Relaxed structures: Fe2RhPd

In Fe2RhPd, one Pd atom in 8 was replaced by Li or In. All runs used one cell of 32 atoms, in which the atoms and the lattice relaxed.

Li substituting for Pd in Fe2RhPd (P4/mmm), 1 in 8, spin-polarized, relaxed in PBEsol:
{"group": "I4/mmm", "cell": {"a": 7.595, "c": 14.201}, "sites": [["Fe", "16n", 0, 0.2497, 0.3711], ["Fe", "16n", 0, 0.2516, 0.1301], ["Li", "2a", 0, 0, 0], ["Pd", "2b", 0, 0, 0.5], ["Pd", "4c", 0, 0.5, 0], ["Pd", "8h", 0.2444, 0.2444, 0], ["Rh", "4d", 0, 0.5, 0.25], ["Rh", "4e", 0, 0, 0.2489], ["Rh", "8f", 0.25, 0.25, 0.25]]}

In substituting for Pd in Fe2RhPd (P4/mmm), 1 in 8, spin-polarized, relaxed in PBEsol:
{"group": "I4/mmm", "cell": {"a": 7.622, "c": 14.331}, "sites": [["Fe", "16n", 0, 0.2488, 0.37], ["Fe", "16n", 0, 0.2569, 0.1323], ["In", "2a", 0, 0, 0], ["Pd", "2b", 0, 0, 0.5], ["Pd", "4c", 0, 0.5, 0], ["Pd", "8h", 0.25, 0.25, 0], ["Rh", "4d", 0, 0.5, 0.25], ["Rh", "4e", 0, 0, 0.2488], ["Rh", "8f", 0.25, 0.25, 0.25]]}
